Relaxed structures: LaYIn6

In LaYIn6, one La atom in 4 was replaced by K or Sr. All runs used one cell of 32 atoms, in which the atoms and the lattice relaxed.

LaYIn6 (P4/mmm), relaxed in r2SCAN+SOC:
{"group": "P4/mmm", "cell": {"a": 4.692, "c": 9.382}, "sites": [["In", "1c", 0.5, 0.5, 0], ["In", "1d", 0.5, 0.5, 0.5], ["In", "4i", 0, 0.5, 0.2574], ["La", "1a", 0, 0, 0], ["Y", "1b", 0, 0, 0.5]]}

K substituting for La in LaYIn6 (P4/mmm), 1 in 4, relaxed in r2SCAN:
{"group": "I4/mmm", "cell": {"a": 9.41, "c": 18.756}, "sites": [["In", "8f", 0.25, 0.25, 0.25], ["In", "8h", 0.2485, 0.2485, 0], ["In", "16n", 0, 0.2482, 0.1283], ["In", "16n", 0, 0.2509, 0.3714], ["K", "2a", 0, 0, 0], ["La", "2b", 0, 0, 0.5], ["La", "4c", 0, 0.5, 0], ["Y", "4d", 0, 0.5, 0.25], ["Y", "4e", 0, 0, 0.251]]}

K substituting for La in LaYIn6 (P4/mmm), 1 in 4, relaxed in PBEsol:
{"group": "I4/mmm", "cell": {"a": 9.298, "c": 18.539}, "sites": [["In", "8f", 0.25, 0.25, 0.25], ["In", "8h", 0.2489, 0.2489, 0], ["In", "16n", 0, 0.2485, 0.1283], ["In", "16n", 0, 0.2508, 0.3717], ["K", "2a", 0, 0, 0], ["La", "2b", 0, 0, 0.5], ["La", "4c", 0, 0.5, 0], ["Y", "4d", 0, 0.5, 0.25], ["Y", "4e", 0, 0, 0.2512]]}

K substituting for La in LaYIn6 (P4/mmm), 1 in 4, relaxed in r2SCAN+SOC:
{"group": "I4/mmm", "cell": {"a": 9.405, "c": 18.75}, "sites": [["In", "8f", 0.25, 0.25, 0.25], ["In", "8h", 0.2484, 0.2484, 0], ["In", "16n", 0, 0.248, 0.1284], ["In", "16n", 0, 0.251, 0.3714], ["K", "2a", 0, 0, 0], ["La", "2b", 0, 0, 0.5], ["La", "4c", 0, 0.5, 0], ["Y", "4d", 0, 0.5, 0.25], ["Y", "4e", 0, 0, 0.2512]]}

K substituting for La in LaYIn6 (P4/mmm), 1 in 4, relaxed in HSE06:
{"group": "I4/mmm", "cell": {"a": 9.416, "c": 18.766}, "sites": [["In", "8f", 0.25, 0.25, 0.25], ["In", "8h", 0.2488, 0.2488, 0], ["In", "16n", 0, 0.2484, 0.1283], ["In", "16n", 0, 0.251, 0.3716], ["K", "2a", 0, 0, 0], ["La", "2b", 0, 0, 0.5], ["La", "4c", 0, 0.5, 0], ["Y", "4d", 0, 0.5, 0.25], ["Y", "4e", 0, 0, 0.2511]]}

Sr substituting for La in LaYIn6 (P4/mmm), 1 in 4, relaxed in r2SCAN:
{"group": "I4/mmm", "cell": {"a": 9.403, "c": 18.766}, "sites": [["In", "8f", 0.25, 0.25, 0.25], ["In", "8h", 0.2499, 0.2499, 0], ["In", "16n", 0, 0.2498, 0.1289], ["In", "16n", 0, 0.2503, 0.3714], ["La", "2b", 0, 0, 0.5], ["La", "4c", 0, 0.5, 0], ["Sr", "2a", 0, 0, 0], ["Y", "4d", 0, 0.5, 0.25], ["Y", "4e", 0, 0, 0.2505]]}

Sr substituting for La in LaYIn6 (P4/mmm), 1 in 4, relaxed in PBEsol:
{"group": "I4/mmm", "cell": {"a": 9.292, "c": 18.534}, "sites": [["In", "8f", 0.25, 0.25, 0.25], ["In", "8h", 0.2499, 0.2499, 0], ["In", "16n", 0, 0.2498, 0.1286], ["In", "16n", 0, 0.2502, 0.3718], ["La", "2b", 0, 0, 0.5], ["La", "4c", 0, 0.5, 0], ["Sr", "2a", 0, 0, 0], ["Y", "4d", 0, 0.5, 0.25], ["Y", "4e", 0, 0, 0.2506]]}

Sr substituting for La in LaYIn6 (P4/mmm), 1 in 4, relaxed in r2SCAN+SOC:
{"group": "I4/mmm", "cell": {"a": 9.399, "c": 18.759}, "sites": [["In", "8f", 0.25, 0.25, 0.25], ["In", "8h", 0.2499, 0.2499, 0], ["In", "16n", 0, 0.2498, 0.1289], ["In", "16n", 0, 0.2503, 0.3714], ["La", "2b", 0, 0, 0.5], ["La", "4c", 0, 0.5, 0], ["Sr", "2a", 0, 0, 0], ["Y", "4d", 0, 0.5, 0.25], ["Y", "4e", 0, 0, 0.2505]]}

Sr substituting for La in LaYIn6 (P4/mmm), 1 in 4, relaxed in HSE06:
{"group": "I4/mmm", "cell": {"a": 9.409, "c": 18.772}, "sites": [["In", "8f", 0.25, 0.25, 0.25], ["In", "8h", 0.2499, 0.2499, 0], ["In", "16n", 0, 0.25, 0.1287], ["In", "16n", 0, 0.2503, 0.3716], ["La", "2b", 0, 0, 0.5], ["La", "4c", 0, 0.5, 0], ["Sr", "2a", 0, 0, 0], ["Y", "4d", 0, 0.5, 0.25], ["Y", "4e", 0, 0, 0.2504]]}
